Hexagonal Eu2IrZn3 from first principles

The starting structure is that of Eu2IrGa3 (P63/mmc), with Ga replaced by Zn.

Method
VASP relaxed the atoms and the lattice in PBE+U, with PBE PAW potentials (Zn, Eu, Ir), a 520 eV cutoff, Gaussian smearing of 0.1 eV, U = 6 eV on Eu f and 6×6×3 k-points along the computed cell's own vectors. The spins are collinear and spin–orbit coupling is left out, so no moment has an orbital part. An atom's moment is the part within a sphere round it, so the atoms' moments needn't add up to the cell's. In a test, a search of spin orders like the one below ended with antiparallel spins for three in four known antiferromagnets, and with parallel ones for seven in eight ferromagnets.

Computing times, on virtual CPUs of a shared server
Method | k-points | Work | Runs | Total CPU time
PBE+U (VASP) | 6×6×3 | 1 cell of 12 atoms, relaxed | 8 | 22 h
A total includes any relaxation, mostly from another method's geometry, and further runs for band edges, spin states, other properties or references, whose cells and meshes can differ.

The PBE+U formation energy is against the pure elements, each relaxed by the same method, and has no fitted corrections. In a test on known compounds, such values lay typically 0.05 eV per atom from measured enthalpies, and over 0.18 in one case of ten. It doesn't show whether the crystal is stable against other compounds.

Structure
The crystal is hexagonal (P63/mmc). Its 12-atom cell in POSCAR format:
Eu2IrZn3
1.0
5.6661 0 0
-2.833 4.907 0
0 0 8.958
Zn Eu Ir
6 4 2
Direct
0.8432 0.6863 0.25
0.8432 0.1568 0.25
0.1568 0.8432 0.75
0.3137 0.1568 0.25
0.6863 0.8432 0.75
0.1568 0.3137 0.75
0.3333 0.6667 0.4484
0.6667 0.3333 0.9484
0.3333 0.6667 0.0516
0.6667 0.3333 0.5516
0 0 0
0 0 0.5

Spin moments in μB, in the same order of atoms:
PBE+U: 0.01 0.01 0.01 0.01 0.01 0.01 6.75 6.75 6.75 6.75 −0.09 −0.09

Results
Net spin moment of the 12-atom cell: PBE+U gives 28.65 μB
Formation energy: PBE+U gives −0.342 eV/atom
Volume: PBE+U gives 20.76 Å³ per atom

In PBE+U the state given has parallel spins, and no gap or one of under 0.1 eV. Its spins started with sizes of 7 μB on Eu. The crystal was first relaxed from a start with parallel spins, and two other patterns of signs were then tried at that geometry. The first state is the one given. The nearest other had antiparallel spins that cancel, and lay 3 meV per atom of Eu above it. So small a difference leaves the true order open. The relaxation kept the symmetry of the atoms and their starting spins. Any distortions of under 0.02 Å were then averaged out.